Magnetic moments of NaTi2Mn6O13 (R-3)

The starting structure is that of NaTi8O13 (R-3), with the Ti on one of its sites replaced by Mn.

VASP relaxed the atoms and the lattice in PBE+U, with PBE PAW potentials (O, Na_pv, Ti_pv, Mn_pv), a 520 eV cutoff, Gaussian smearing of 0.05 eV, U = 3.9 eV on Mn d and 4×4×4 k-points along the computed cell's own vectors. r2SCAN was run once at that geometry, with no U, from the same starting spins. The spins are collinear and spin–orbit coupling is left out, so no moment has an orbital part. An atom's moment is the part within a sphere round it, so the atoms' moments needn't add up to the cell's. In a test, such moments on V to Ni lay typically 0.2 to 0.4 μB from measured ordered moments. In a test, a search of spin orders like the one below ended with antiparallel spins for three in four known antiferromagnets, and with parallel ones for seven in eight ferromagnets.

Computing times, on virtual CPUs of a shared server
Method | k-points | Work | Runs | Total CPU time
PBE+U (VASP) | 4×4×4 | 1 cell of 22 atoms, relaxed | 5 | 2.2 h
r2SCAN (VASP) | 4×4×4 | 1 cell of 22 atoms, fixed geometry | 1 | 33 min
A total includes any relaxation, mostly from another method's geometry, and further runs for band edges, spin states, other properties or references, whose cells and meshes can differ.

In a metal, r2SCAN tends to overstate moments. The PBE+U formation energy is against the pure elements, each relaxed by the same method but with no U on Mn. It includes the fitted corrections of Wang et al. (2021) that the Materials Project uses: −0.687 eV for each O and −1.668 eV for each Mn. In a test on known compounds, such values lay typically 0.05 eV per atom from measured enthalpies, and over 0.18 in one case of ten. It doesn't show whether the crystal is stable against other compounds.

The crystal is trigonal, R-3 (No. 148, hexagonal axes), with a = 7.860 Å, c = 14.425 Å. These and the sites are of the conventional cell, and the computed one has 22 atoms.

Element | Site | Position | Spin moment in PBE+U (μB) | Spin moment in r2SCAN (μB)
O | 3a | 0, 0, 0 | 0.04 | 0.13
O | 18f | 0.4253, 0.2215, 0.0015 | −0.04 | 0.00
O | 18f | 0.1772, 0.2158, 0.1689 | −0.05 | 0.01
Na | 3b | 0, 0, 1/2 | 0.00 | 0.00
Ti | 6c | 0, 0, 0.2689 | 0.14 | 0.16
Mn | 18f | 0.2411, 0.0147, 0.0861 | 4.08 | 3.94

Property | Method and value
Net spin moment of the 22-atom cell | PBE+U gives 25.00 μB, r2SCAN gives 25.00 μB
Formation energy | PBE+U gives −2.388 eV/atom
Volume | PBE+U gives 11.69 Å³ per atom

In PBE+U the state given has parallel spins, and no gap or one of under 0.1 eV. Its spins started with sizes of 0.6 μB on Ti and 5 μB on Mn. The crystal was first relaxed from a start with parallel spins, and two other patterns of signs were then tried at that geometry. The first state is the one given. The nearest other had antiparallel spins that don't cancel, with a net moment of 17.00 μB for this cell, and lay 44 meV per atom of Mn above it. An order that wasn't tried may lie lower. The relaxation kept the symmetry of the atoms and their starting spins. Any distortions of under 0.02 Å were then averaged out.